Relaxed structures: InGaSbAs

In InGaSbAs, one In atom in 7 was replaced by Cd, Sn or Pb. All runs used one cell of 28 atoms, in which the atoms and the lattice relaxed.

Cd substituting for In in InGaSbAs (R3m), 1 in 7, relaxed in r2SCAN (VASP):
{"group": "R3", "cell": {"a": 11.34, "c": 21.64}, "sites": [["As", "3a", 0, 0, 0.6536], ["As", "9b", 0.0491, 0.8099, 0.3241], ["As", "9b", 0.1433, 0.4281, 0.6572], ["Cd", "3a", 0, 0, 0.7725], ["Ga", "3a", 0, 0, 0.2915], ["Ga", "9b", 0.048, 0.8087, 0.9573], ["Ga", "9b", 0.1434, 0.4303, 0.2893], ["In", "9b", 0.0492, 0.8079, 0.4462], ["In", "9b", 0.1461, 0.4254, 0.7791], ["Sb", "3a", 0, 0, 0.168], ["Sb", "9b", 0.0449, 0.8153, 0.8351], ["Sb", "9b", 0.1416, 0.4256, 0.1664]]}

Cd substituting for In in InGaSbAs (R3m), 1 in 7, relaxed in PBEsol (VASP):
{"group": "R3", "cell": {"a": 11.281, "c": 21.572}, "sites": [["As", "3a", 0, 0, 0.3472], ["As", "9b", 0.0487, 0.2387, 0.0097], ["As", "9b", 0.1431, 0.7156, 0.3426], ["Cd", "3a", 0, 0, 0.2288], ["Ga", "3a", 0, 0, 0.7079], ["Ga", "9b", 0.0469, 0.2371, 0.3772], ["Ga", "9b", 0.1424, 0.7149, 0.709], ["In", "9b", 0.0552, 0.2416, 0.8878], ["In", "9b", 0.1412, 0.7164, 0.2205], ["Sb", "3a", 0, 0, 0.8315], ["Sb", "9b", 0.0499, 0.2418, 0.5002], ["Sb", "9b", 0.1502, 0.711, 0.8313]]}

Cd substituting for In in InGaSbAs (R3m), 1 in 7, relaxed in LDA (CP2K):
{"group": "R3", "cell": {"a": 11.21, "c": 21.375}, "sites": [["As", "3a", 0, 0, 0.6536], ["As", "9b", 0.0489, 0.8098, 0.324], ["As", "9b", 0.1434, 0.4281, 0.6569], ["Cd", "3a", 0, 0, 0.7723], ["Ga", "3a", 0, 0, 0.2918], ["Ga", "9b", 0.0483, 0.809, 0.9574], ["Ga", "9b", 0.1434, 0.4299, 0.2895], ["In", "9b", 0.0495, 0.808, 0.4463], ["In", "9b", 0.1462, 0.4256, 0.779], ["Sb", "3a", 0, 0, 0.1682], ["Sb", "9b", 0.0451, 0.816, 0.8351], ["Sb", "9b", 0.1417, 0.4254, 0.1665]]}

Sn substituting for In in InGaSbAs (R3m), 1 in 7, relaxed in r2SCAN (VASP):
{"group": "R3", "cell": {"a": 11.502, "c": 21.401}, "sites": [["As", "3a", 0, 0, 0.9427], ["As", "9b", 0.0469, 0.8096, 0.6076], ["As", "9b", 0.1426, 0.4288, 0.9417], ["Ga", "3a", 0, 0, 0.5761], ["Ga", "9b", 0.0469, 0.8105, 0.2443], ["Ga", "9b", 0.1412, 0.4261, 0.5771], ["In", "9b", 0.0496, 0.8131, 0.7307], ["In", "9b", 0.1413, 0.4295, 0.0649], ["Sb", "3a", 0, 0, 0.4518], ["Sb", "9b", 0.0476, 0.8069, 0.1186], ["Sb", "9b", 0.145, 0.4287, 0.4525], ["Sn", "3a", 0, 0, 0.0671]]}

Sn substituting for In in InGaSbAs (R3m), 1 in 7, relaxed in PBEsol (VASP):
{"group": "R3", "cell": {"a": 11.444, "c": 21.343}, "sites": [["As", "3a", 0, 0, 0.3431], ["As", "9b", 0.0471, 0.238, 0.0108], ["As", "9b", 0.1428, 0.7133, 0.345], ["Ga", "3a", 0, 0, 0.7097], ["Ga", "9b", 0.0486, 0.2403, 0.3751], ["Ga", "9b", 0.1438, 0.7136, 0.7081], ["In", "9b", 0.045, 0.2372, 0.8877], ["In", "9b", 0.1468, 0.7166, 0.2219], ["Sb", "3a", 0, 0, 0.8339], ["Sb", "9b", 0.0499, 0.238, 0.4996], ["Sb", "9b", 0.1394, 0.7143, 0.8335], ["Sn", "3a", 0, 0, 0.2184]]}

Sn substituting for In in InGaSbAs (R3m), 1 in 7, relaxed in LDA (CP2K):
{"group": "R3", "cell": {"a": 11.355, "c": 21.135}, "sites": [["As", "3a", 0, 0, 0.4855], ["As", "9b", 0.047, 0.238, 0.1537], ["As", "9b", 0.1427, 0.7132, 0.488], ["Ga", "3a", 0, 0, 0.8527], ["Ga", "9b", 0.0486, 0.2402, 0.5179], ["Ga", "9b", 0.1439, 0.7135, 0.8511], ["In", "9b", 0.0452, 0.2374, 0.0303], ["In", "9b", 0.1467, 0.7167, 0.3646], ["Sb", "3a", 0, 0, 0.9768], ["Sb", "9b", 0.05, 0.2379, 0.6425], ["Sb", "9b", 0.1404, 0.714, 0.9767], ["Sn", "3a", 0, 0, 0.361]]}

Pb substituting for In in InGaSbAs (R3m), 1 in 7, relaxed in r2SCAN (VASP):
{"group": "R3", "cell": {"a": 11.511, "c": 21.521}, "sites": [["As", "3a", 0, 0, 0.6526], ["As", "9b", 0.0479, 0.8104, 0.3228], ["As", "9b", 0.1433, 0.4285, 0.6561], ["Ga", "3a", 0, 0, 0.2906], ["Ga", "9b", 0.0479, 0.8102, 0.9589], ["Ga", "9b", 0.1411, 0.4261, 0.29], ["In", "9b", 0.0487, 0.8124, 0.4455], ["In", "9b", 0.1422, 0.4302, 0.7789], ["Pb", "3a", 0, 0, 0.7808], ["Sb", "3a", 0, 0, 0.1666], ["Sb", "9b", 0.0491, 0.8032, 0.8346], ["Sb", "9b", 0.1433, 0.4281, 0.1663]]}

Pb substituting for In in InGaSbAs (R3m), 1 in 7, relaxed in PBEsol (VASP):
{"group": "R3", "cell": {"a": 11.45, "c": 21.443}, "sites": [["As", "3a", 0, 0, 0.9389], ["As", "9b", 0.0474, 0.81, 0.6082], ["As", "9b", 0.143, 0.4283, 0.9415], ["Ga", "3a", 0, 0, 0.5763], ["Ga", "9b", 0.0478, 0.8102, 0.2446], ["Ga", "9b", 0.1416, 0.4264, 0.5761], ["In", "9b", 0.0488, 0.8129, 0.7309], ["In", "9b", 0.1418, 0.4304, 0.0642], ["Pb", "3a", 0, 0, 0.0672], ["Sb", "3a", 0, 0, 0.4523], ["Sb", "9b", 0.0494, 0.8022, 0.1204], ["Sb", "9b", 0.1436, 0.4282, 0.4524]]}

Pb substituting for In in InGaSbAs (R3m), 1 in 7, relaxed in LDA (CP2K):
{"group": "R3", "cell": {"a": 11.359, "c": 21.218}, "sites": [["As", "3a", 0, 0, 0.9401], ["As", "9b", 0.0472, 0.8098, 0.6079], ["As", "9b", 0.1428, 0.4285, 0.9416], ["Ga", "3a", 0, 0, 0.5761], ["Ga", "9b", 0.0474, 0.8104, 0.2444], ["Ga", "9b", 0.1415, 0.4264, 0.5764], ["In", "9b", 0.0493, 0.8129, 0.731], ["In", "9b", 0.1416, 0.4299, 0.0647], ["Pb", "3a", 0, 0, 0.0674], ["Sb", "3a", 0, 0, 0.4521], ["Sb", "9b", 0.0486, 0.8041, 0.1198], ["Sb", "9b", 0.1443, 0.4284, 0.4524]]}
